Cubic La3RuPb from first principles

La3RuPb was built from La3RuSn (Pm-3m) by replacing Sn by Pb.

How was it computed?
Structure relaxed by r2SCAN in the program VASP. Relaxed separately: the hybrid HSE06 (VASP) and PBEsol (VASP).

Computing times, on virtual CPUs of a shared Intel Xeon server
Method | k-points | One run
r2SCAN (VASP) | 7×7×7 | not given
PBEsol (VASP) | 7×7×7 | not given
SCAN (VASP) | 7×7×7 | not given
HSE06 (VASP) | 6×6×6 | not given
PBEsol+DMFT (w2dynamics) | 8×8×8 | 5.2 min on 8 CPUs
One run is the wall time to compute the 5-atom cell from scratch, at fixed geometry with those k-points, plus any analysis of its bands, orbitals and charges, which differs between methods. HSE06 (VASP) takes its exact exchange from every second k-point along each axis. DMFT's k-points and times are for primitive cells, which can have fewer atoms, and one run covers its bands and all the iterations of its loop.

A machine-learned potential finds that this structure, once disturbed, distorts and gains at least 40 meV per atom. HSE06 tends to make a metal's bands too wide and its moments too large, so a GGA is often nearer to measurement. The density of states is a broadened average over interpolated bands, and can be 20% or more from the value at the Fermi level itself.

Where are the atoms?
The crystal is cubic (Pm-3m). Its primitive cell in POSCAR format:
La3RuPb
1.0
5.4522 0 0
0 5.4522 0
0 0 5.4522
Ru Pb La
1 1 3
Direct
0.5 0.5 0.5
0 0 0
0 0.5 0.5
0.5 0 0.5
0.5 0.5 0

What is known of its stability?
At 0 K, PBEsol finds no imaginary vibration at the zone centre, though the machine-learned potential PET-OMAD-S finds it unstable, with imaginary vibration at the zone centre (down to 49i cm⁻¹).

What does the calculation predict?
Property | Method and value
Formation energy (eV/atom) | r2SCAN gives −0.562, HSE06 gives −0.539, PBEsol gives −0.389
Volume per atom (Å³) | r2SCAN gives 32.41, HSE06 gives 32.40, PBEsol gives 31.25
Bulk modulus (GPa) | r2SCAN gives 54, PBEsol gives 57
Density of states at E_F (states/eV per atom) | r2SCAN gives 0.52, HSE06 gives 0.39, PBEsol gives 0.60
Shear modulus (GPa) | r2SCAN gives 27, PBEsol gives 27
Debye temperature from elasticity (K) | r2SCAN gives 198, PBEsol gives 198

It has no band gap in r2SCAN. It has none in HSE06 either. r2SCAN in the program GPAW has no result, as it didn't converge within the allowed steps. PBEsol in the program GPAW has no result, as it didn't converge within the allowed steps. Dynamical mean-field theory (PBEsol+DMFT in w2dynamics; U = 4.7 eV and J = 0.62 eV on Ru d; no 4f states) describes the paramagnet at 600 K. Such results depend on U and J. The paramagnet is a Fermi liquid. It has a mass enhancement of 1.0 and no large unscreened d moment.